Relaxed structures: Ca2Rh

In Ca2Rh, every Rh atom was replaced by Ru, Sn or Ir. Each began in the structure of Ca2Rh, and the atoms and the lattice relaxed within its symmetry.

Ca2Rh (Fm-3m), relaxed in LDA (GPAW):
{"group": "Fm-3m", "cell": {"a": 6.724}, "sites": [["Ca", "8c", 0.25, 0.25, 0.25], ["Rh", "4a", 0, 0, 0]]}

Ca2Rh (Fm-3m), relaxed in mBEEF (VASP):
{"group": "Fm-3m", "cell": {"a": 6.982}, "sites": [["Ca", "8c", 0.25, 0.25, 0.25], ["Rh", "4a", 0, 0, 0]]}

Ca2Ru (Fm-3m), relaxed in PBEsol (VASP):
{"group": "Fm-3m", "cell": {"a": 6.771}, "sites": [["Ca", "8c", 0.25, 0.25, 0.25], ["Ru", "4a", 0, 0, 0]]}

Ca2Ru (Fm-3m), relaxed in LDA (GPAW):
{"group": "Fm-3m", "cell": {"a": 6.669}, "sites": [["Ca", "8c", 0.25, 0.25, 0.25], ["Ru", "4a", 0, 0, 0]]}

Ca2Ru (Fm-3m), relaxed in mBEEF (VASP):
{"group": "Fm-3m", "cell": {"a": 6.955}, "sites": [["Ca", "8c", 0.25, 0.25, 0.25], ["Ru", "4a", 0, 0, 0]]}

Ca2Ru (Fm-3m), relaxed in HSE06 (VASP):
{"group": "Fm-3m", "cell": {"a": 6.857}, "sites": [["Ca", "8c", 0.25, 0.25, 0.25], ["Ru", "4a", 0, 0, 0]]}

Ca2Sn (Fm-3m), relaxed in LDA (GPAW):
{"group": "Fm-3m", "cell": {"a": 7.369}, "sites": [["Ca", "8c", 0.25, 0.25, 0.25], ["Sn", "4a", 0, 0, 0]]}

Ca2Sn (Fm-3m), relaxed in mBEEF (VASP):
{"group": "Fm-3m", "cell": {"a": 7.602}, "sites": [["Ca", "8c", 0.25, 0.25, 0.25], ["Sn", "4a", 0, 0, 0]]}

Ca2Ir (Fm-3m), relaxed in r2SCAN (VASP):
{"group": "Fm-3m", "cell": {"a": 6.844}, "sites": [["Ca", "8c", 0.25, 0.25, 0.25], ["Ir", "4a", 0, 0, 0]]}

Ca2Ir (Fm-3m), relaxed in PBEsol (VASP):
{"group": "Fm-3m", "cell": {"a": 6.775}, "sites": [["Ca", "8c", 0.25, 0.25, 0.25], ["Ir", "4a", 0, 0, 0]]}

Ca2Ir (Fm-3m), relaxed in LDA (GPAW):
{"group": "Fm-3m", "cell": {"a": 6.687}, "sites": [["Ca", "8c", 0.25, 0.25, 0.25], ["Ir", "4a", 0, 0, 0]]}

Ca2Ir (Fm-3m), relaxed in mBEEF (VASP):
{"group": "Fm-3m", "cell": {"a": 6.918}, "sites": [["Ca", "8c", 0.25, 0.25, 0.25], ["Ir", "4a", 0, 0, 0]]}

Ca2Ir (Fm-3m), relaxed in HSE06 (VASP):
{"group": "Fm-3m", "cell": {"a": 6.881}, "sites": [["Ca", "8c", 0.25, 0.25, 0.25], ["Ir", "4a", 0, 0, 0]]}
